Relaxed structures: BaCd3Se4

In BaCd3Se4, every Ba atom was replaced by Sr or Pb. Each began in the structure of BaCd3Se4, and the atoms and the lattice relaxed within its symmetry.

Cd3PbSe4 (Pm-3m), held on the lattice of BaCd3Se4, relaxed in PBE (VASP):
{"group": "Pm-3m", "cell": {"a": 6.066}, "sites": [["Cd", "3d", 0, 0, 0.5], ["Pb", "1b", 0.5, 0.5, 0.5], ["Se", "1a", 0, 0, 0], ["Se", "3c", 0, 0.5, 0.5]]}
